Relaxed structures: PbI2

One point defect at a time was put into PbI2: I vacancy (site 1 of 4); I vacancy (site 3 of 4); Pb vacancy (site 1 of 2). The perfect cell has 36 atoms. Its lattice was held, and the atoms relaxed.

PbI2 (P63mc), relaxed in PBE+D3(BJ) (Quantum ESPRESSO):
{"group": "P6_3mc", "cell": {"a": 4.548, "c": 27.864}, "sites": [["I", "2a", 0, 0, 0.0677], ["I", "2a", 0, 0, 0.3182], ["I", "2b", "1/3", "2/3", 0.1823], ["I", "2b", "1/3", "2/3", 0.4318], ["Pb", "2b", "1/3", "2/3", 0.7502], ["Pb", "2b", "1/3", "2/3", 0.9997]]}

A neutral I vacancy (site 1 of 4) in PbI2 (P63mc), 36-atom cell, spin-polarized, relaxed in PBE+D3(BJ) (Quantum ESPRESSO):
{"group": "P31m", "cell": {"a": 7.877, "c": 27.864}, "sites": [["I", "1a", 0, 0, 0.5708], ["I", "2b", "1/3", "2/3", 0.5695], ["I", "2b", "1/3", "2/3", 0.8162], ["I", "3c", 0, 0.3243, 0.9292], ["I", "3c", 0, 0.3321, 0.181], ["I", "3c", 0, 0.334, 0.4336], ["I", "3c", 0, 0.3515, 0.6854], ["I", "3c", 0, 0.6593, 0.0654], ["I", "3c", 0, 0.6657, 0.3173], ["Pb", "1a", 0, 0, 0.0001], ["Pb", "1a", 0, 0, 0.2495], ["Pb", "2b", "1/3", "2/3", 0.249], ["Pb", "2b", "1/3", "2/3", 0.996], ["Pb", "3c", 0, 0.6676, 0.5018], ["Pb", "3c", 0, 0.6983, 0.7533]]}

A neutral I vacancy (site 3 of 4) in PbI2 (P63mc), 36-atom cell, spin-polarized, relaxed in PBE+D3(BJ) (Quantum ESPRESSO):
{"group": "P31m", "cell": {"a": 7.877, "c": 27.864}, "sites": [["I", "1a", 0, 0, 0.1793], ["I", "1a", 0, 0, 0.4326], ["I", "1a", 0, 0, 0.6848], ["I", "2b", "1/3", "2/3", 0.1807], ["I", "2b", "1/3", "2/3", 0.4326], ["I", "2b", "1/3", "2/3", 0.6842], ["I", "2b", "1/3", "2/3", 0.9344], ["I", "3c", 0, 0.3343, 0.3166], ["I", "3c", 0, 0.3534, 0.0645], ["I", "3c", 0, 0.6668, 0.5689], ["I", "3c", 0, 0.6704, 0.8208], ["Pb", "3c", 0, 0.3333, 0.5007], ["Pb", "3c", 0, 0.3341, 0.7525], ["Pb", "3c", 0, 0.6678, 0.2484], ["Pb", "3c", 0, 0.7003, 0.9967]]}

A neutral Pb vacancy (site 1 of 2) in PbI2 (P63mc), 36-atom cell, spin-polarized, relaxed in PBE+D3(BJ) (Quantum ESPRESSO):
{"group": "P31m", "cell": {"a": 7.877, "c": 27.864}, "sites": [["I", "1a", 0, 0, 0.5648], ["I", "1a", 0, 0, 0.8184], ["I", "2b", "1/3", "2/3", 0.5649], ["I", "2b", "1/3", "2/3", 0.8182], ["I", "3c", 0, 0.3295, 0.1866], ["I", "3c", 0, 0.3318, 0.4283], ["I", "3c", 0, 0.3335, 0.6816], ["I", "3c", 0, 0.3362, 0.9358], ["I", "3c", 0, 0.6684, 0.3123], ["I", "3c", 0, 0.6696, 0.0722], ["Pb", "1a", 0, 0, 0.0034], ["Pb", "2b", "1/3", "2/3", 0.0046], ["Pb", "2b", "1/3", "2/3", 0.2494], ["Pb", "3c", 0, 0.6666, 0.4964], ["Pb", "3c", 0, 0.6668, 0.75]]}
